Monoclinic Mo3Mn3IrPd from first principles

This crystal was derived from Mo3Mn3IrPt (Pm; itself made from Mn3Ir by substitution) by replacing Pt by Pd.

Structure relaxed by LDA in the program VASP. Relaxed separately: the machine-learned potential PET-OMat-S.

Computing times, on virtual CPUs of a shared server
Method | k-points | One run
LDA (VASP) | 7×8×7 | 71 s on 6 CPUs
PET-OMat-S | n/a | under 1 s on 1 CPU
One run is the wall time to compute the 8-atom cell from scratch, at fixed geometry with those k-points, plus any analysis of its bands, orbitals and charges, which differs between methods.

The density of states is a broadened average over interpolated bands, and can be 20% or more from the value at the Fermi level itself. The properties listed below are for a state with no moment on Mn. The formation energy's elemental references include antiferromagnetic fcc Mn.

The crystal is monoclinic (Pm). Its primitive cell in extended XYZ format, in Å:
8
Lattice="0 2.6214 4.66 -4.2032 0 0 0 -5.3403 -0.0017" pbc="T T T"
Mn 0 -2.659 3.229
Mn -2.102 -1.498 3.899
Mn -2.102 -0.004 1.455
Mo 0 -1.279 0.791
Mo 0 -4.068 0.718
Mo -2.102 1.391 3.857
Ir -2.102 -2.688 1.584
Pd 0 -0.071 3.101

Property | LDA | PET-OMat-S
Formation energy (eV/atom) | 0.001 | −0.010
Volume per atom (Å³) | 13.07 | 13.61
Bulk modulus (GPa) | n/a | 193
Density of states at E_F (states/eV per atom) | 1.17 | n/a

It has no band gap in LDA, and the states at the Fermi level are mainly Mn d and Mo d.

At 0 K, PET-OMat-S finds no imaginary vibration in a supercell of 64 atoms.